V6CoPd (Pm-3)

V6CoPd was modelled from V3Co (Pm-3n) by replacing 50% of the Co by Pd in an ordered pattern.

We optimised the atoms and lattice with plane-wave r2SCAN in VASP, keeping the symmetry. We then ran the hybrid HSE06 (VASP) and RPA@r2SCAN (VASP) on the result. For comparison we relaxed it with PBEsol (VASP).

Computing times, on virtual CPUs of a shared Intel Xeon server
Method | k-points | One run
r2SCAN (VASP) | 8×8×8 | not given
r2SCAN (GPAW) | 8×8×8 | 4.5 min on 8 CPUs
PBEsol (VASP) | 8×8×8 | not given
SCAN (VASP) | 8×8×8 | not given
OFR2 (VASP) | 8×8×8 | not given
HSE06 (VASP) | 6×6×6 | not given
HSE03 (VASP) | 6×6×6 | not given
RPA@r2SCAN (VASP) | n/a | not given
One run is the wall time to compute the 8-atom cell from scratch, at fixed geometry with those k-points, plus any analysis of its bands, orbitals and charges, which differs between methods. HSE06 (VASP) takes its exact exchange from every second k-point along each axis. HSE03 (VASP) takes its exact exchange from every second k-point along each axis. The RPA's time for a cell covers about twenty starts of its program, on the primitive cell and several k-meshes, which count as one run.

The properties listed below are for a state with no moment on Co. The RPA's numerical error is about 5 meV per atom in a crystal with a clear gap and 15 in one without, or at times three times that, so it doesn't resolve smaller differences. Its formation energies count from magnetic elements whose own energies can be 0.1 to 0.2 eV per atom off. HSE06 tends to make a metal's bands too wide and its moments too large, so a GGA is often nearer to measurement. The density of states is a broadened average over interpolated bands, and can be 20% or more from the value at the Fermi level itself.

The crystal is cubic (Pm-3). Its primitive cell in POSCAR format:
V6CoPd
1.0
0 0 -4.7067
0 -4.7067 0
-4.7067 0 0
V Pd Co
6 1 1
Direct
0.5 0 0.7438
0.5 0 0.2562
0 0.2562 0.5
0 0.7438 0.5
0.2562 0.5 0
0.7438 0.5 0
0 0 0
0.5 0.5 0.5

Formation energy (eV/atom): r2SCAN gives −0.138, PBEsol gives −0.174, RPA@r2SCAN gives −0.179
Volume per atom (Å³): r2SCAN gives 13.03, PBEsol gives 12.76
Density of states at E_F (states/eV per atom): r2SCAN gives 1.28, HSE06 gives 0.78, PBEsol gives 1.28

It has no band gap in r2SCAN, and the states at the Fermi level are mainly V d. It has none in HSE06 or HSE03 either.

At 0 K, the machine-learned potential SevenNet-l3i5 finds no imaginary vibration in a supercell of 64 atoms.